Relaxed structures: Mg2GeO2S2

Biaxial strain was applied to Mg2GeO2S2 in the (001) plane. Positive strain is tensile. Indices refer to the conventional cell of the ordered crystal (Cm). The atoms and the rest of the lattice relaxed, so that the only stress is the imposed one.

Mg2GeO2S2 (Cm), -1.2% biaxial strain in the (001) plane, relaxed in PBEsol (VASP):
{"group": "Cm", "cell": {"a": 11.457, "b": 6.621, "c": 5.477, "beta": 91.57}, "sites": [["Ge", "2a", 0.1704, 0.5, 0.9373], ["Ge", "2a", 0.3275, 0, 0.0964], ["Mg", "2a", 0.0199, 0.5, 0.4318], ["Mg", "2a", 0.4537, 0.5, 0.0215], ["Mg", "4b", 0.2684, 0.2792, 0.4932], ["O", "2a", 0.187, 0.5, 0.2703], ["O", "2a", 0.3108, 0.5, 0.7777], ["O", "4b", 0.403, 0.2146, 0.2415], ["S", "2a", 0.1565, 0, 0.2631], ["S", "2a", 0.3527, 0, 0.7162], ["S", "4b", 0.0894, 0.2396, 0.7582]]}

Mg2GeO2S2 (Cm), +1.2% biaxial strain in the (001) plane, relaxed in PBEsol (VASP):
{"group": "Cm", "cell": {"a": 11.735, "b": 6.781, "c": 5.431, "beta": 91.73}, "sites": [["Ge", "2a", 0.172, 0.5, 0.9377], ["Ge", "2a", 0.3279, 0, 0.099], ["Mg", "2a", 0.0187, 0.5, 0.4341], ["Mg", "2a", 0.4548, 0.5, 0.0152], ["Mg", "4b", 0.2675, 0.2787, 0.4923], ["O", "2a", 0.1871, 0.5, 0.2727], ["O", "2a", 0.3098, 0.5, 0.7788], ["O", "4b", 0.4014, 0.2111, 0.2433], ["S", "2a", 0.1589, 0, 0.2612], ["S", "2a", 0.3513, 0, 0.7144], ["S", "4b", 0.0908, 0.245, 0.7579]]}

Mg2GeO2S2 (Cm), +2.4% biaxial strain in the (001) plane, relaxed in PBEsol (VASP):
{"group": "Cm", "cell": {"a": 11.874, "b": 6.862, "c": 5.41, "beta": 91.86}, "sites": [["Ge", "2a", 0.173, 0.5, 0.9378], ["Ge", "2a", 0.3277, 0, 0.1006], ["Mg", "2a", 0.0177, 0.5, 0.4355], ["Mg", "2a", 0.4556, 0.5, 0.011], ["Mg", "4b", 0.2672, 0.2785, 0.4917], ["O", "2a", 0.1877, 0.5, 0.2736], ["O", "2a", 0.3096, 0.5, 0.7793], ["O", "4b", 0.4004, 0.2089, 0.2448], ["S", "2a", 0.1599, 0, 0.2605], ["S", "2a", 0.3506, 0, 0.7141], ["S", "4b", 0.0915, 0.2478, 0.7574]]}

Mg2GeO2S2 (Cm), +2.4% biaxial strain in the (001) plane, other dimensions held, relaxed in PBEsol (VASP):
{"group": "Cm", "cell": {"a": 11.874, "b": 6.862, "c": 5.454, "beta": 91.68}, "sites": [["Ge", "2a", 0.1718, 0.5, 0.8995], ["Ge", "2a", 0.3266, 0, 0.0615], ["Mg", "2a", 0.0439, 0, 0.9914], ["Mg", "2a", 0.4827, 0, 0.5634], ["Mg", "4b", 0.2331, 0.222, 0.509], ["O", "2a", 0.1903, 0, 0.2203], ["O", "2a", 0.3125, 0, 0.7276], ["O", "4b", 0.0996, 0.2918, 0.7548], ["S", "2a", 0.1501, 0.5, 0.2845], ["S", "2a", 0.34, 0.5, 0.7401], ["S", "4b", 0.4084, 0.2517, 0.242]]}
